Orthorhombic TaRuRhCu from first principles

This crystal was modelled from TaRuPtCu (Pmmm) by replacing Pt by Rh.

Method
We optimised the atoms and lattice with plane-wave r2SCAN in our DFT code, keeping the symmetry. For comparison we relaxed it with the hybrid HSE06 (our DFT code).

Computing times, on virtual CPUs of a shared AMD EPYC server
Method | k-points | One run
r2SCAN (our DFT code) | 11×10×9 | 42 s on 1 CPU
r2SCAN+rVV10 (our DFT code) | 11×10×9 | 22 s on 1 CPU
TM (VASP) | 11×10×9 | not given
HISS (our DFT code) | 9×8×7 | 34 s on 4 CPUs
HSE06 (our DFT code) | 9×8×7 | 34 s on 4 CPUs
One run is the wall time to compute the 4-atom cell from scratch, at fixed geometry with those k-points, plus any analysis of its bands, orbitals and charges, which differs between methods.

The plasma energy is the unscreened one, from the bands' slopes on the Fermi surface, which was sampled on a fine grid of its own, and not on the k-mesh. It is not the plasmon's energy, which is shifted by transitions between bands. Among metals that have been measured, Drude fits to optical data mostly come within 10% of such values for simple and noble metals. They are up to about 40% lower for transition metals and their compounds, and lower still for strongly correlated ones. The mean over directions is a root mean square. Spin-orbit coupling can matter with Ta: in tests on metals with 5d elements, it lowered the plasma energy by 5% typically and 17% at most. The resistivity is only the part that phonons cause in a perfect, ordered crystal, by the Boltzmann equation with harmonic phonons and no thermal expansion. In tests, half of 74 compounds measured 1.1 to 2 times r2SCAN's value, or 1.2 to 2.1 times PBEsol's, in part from their defects. A quarter measured more, carbides often several times as much, and a few about a third less than was computed. Spin-orbit coupling is left out, and can matter with Ta: in tests with Ta, W, Re, Ir and Pt, leaving it out put the resistivity 4 to 36% low. The mean over directions is the inverse of the mean conductivity, and is near a polycrystal's value. HSE06 tends to make a metal's bands too wide and its moments too large, so a GGA is often nearer to measurement.

Properties
Property | r2SCAN | HSE06
Formation energy (eV/atom) | −0.317 | −0.384
Volume per atom (Å³) | 14.00 | 13.97
Resistivity from phonons at 300 K (mean over directions), in μΩ cm | 27.6 | n/a
Drude plasma energy (mean over directions), in eV | 4.42 | n/a

It has no band gap in r2SCAN, and the states at the Fermi level are mainly Ru d and Rh d. It has none in HISS or HSE06 either.

Stability
At 0 K, r2SCAN finds no imaginary vibration in a supercell of 192 atoms.

Structure
{"space_group": "Pmmm (No. 47)", "abc_angstrom": [3.524, 3.956, 4.016], "angles": [90, 90, 90], "sites": [["Cu", "1g", 0, 0.5, 0.5], ["Ru", "1f", 0.5, 0.5, 0], ["Ta", "1a", 0, 0, 0], ["Rh", "1d", 0.5, 0, 0.5]]}